Computed properties of TaPdRhAl (I4/mmm)

TaPdRhAl was derived from TaRh2Al (P4/mmm) by replacing 50% of the Rh by Pd in an ordered pattern.

Our DFT code relaxed the cell in r2SCAN, with our DFT code's soft PAW datasets, plane waves to 500 eV, Gaussian smearing of 0.1 eV. A copy was also relaxed with the hybrid HSE06 (our DFT code), PBEsol (our DFT code) and the machine-learned potential PET-OMAD-S.

Computing times, on virtual CPUs of a shared AMD EPYC server
Method | k-points | One run
r2SCAN (our DFT code) | 10×10×10 | 78 s on 1 CPU
r2SCAN (VASP) | 10×10×10 | not given
PBEsol (our DFT code) | 10×10×10 | 54 s on 1 CPU
rSCAN (VASP) | 10×10×10 | not given
SCAN+rVV10 (VASP) | 10×10×10 | not given
HSE06 (our DFT code) | 8×8×8 | 58 s on 8 CPUs
HSEsol (our DFT code) | 8×8×8 | 45 s on 8 CPUs
PET-OMAD-S | n/a | under 1 s on 1 CPU
One run is the wall time to compute the 8-atom cell from scratch, at fixed geometry with those k-points, plus any analysis of its bands, orbitals and charges, which differs between methods.

HSE06 tends to make a metal's bands too wide and its moments too large, so a GGA is often nearer to measurement. The density of states is a broadened average over interpolated bands, and can be 20% or more from the value at the Fermi level itself.

Tetragonal, I4/mmm (No. 139), with a = 4.047 Å, c = 14.322 Å
Al 4d (0, 1/2, 1/4)
Rh 4e (0, 0, 0.1369)
Pd 4e (0, 0, 0.3595)
Ta 4c (0, 1/2, 0)

Formation energy (eV/atom): r2SCAN gives −0.735, HSE06 gives −0.872, PBEsol gives −0.721, PET-OMAD-S gives −0.704
Volume per atom (Å³): r2SCAN gives 14.66, HSE06 gives 14.57, PBEsol gives 14.49, PET-OMAD-S gives 14.51
Bulk modulus (GPa): HSE06 gives 221, PBEsol gives 221, PET-OMAD-S gives 202
Density of states within 0.4 eV of E_F (states/eV per atom): r2SCAN gives 0.41, HSE06 gives 0.30, PBEsol gives 0.43
Shear modulus (GPa): HSE06 gives 112, PBEsol gives 107, PET-OMAD-S gives 96
Debye temperature from elasticity (K): HSE06 gives 418, PBEsol gives 408, PET-OMAD-S gives 385

It has no band gap in r2SCAN, and the states at the Fermi level are mainly Ta d and Rh d. It has none in HSE06 or HSEsol either.

At 0 K, r2SCAN finds no imaginary vibration at the zone centre. Its r2SCAN energy of mixing from TaRh2Al and TaPd2Al in the P4/mmm structure is −8 meV/atom.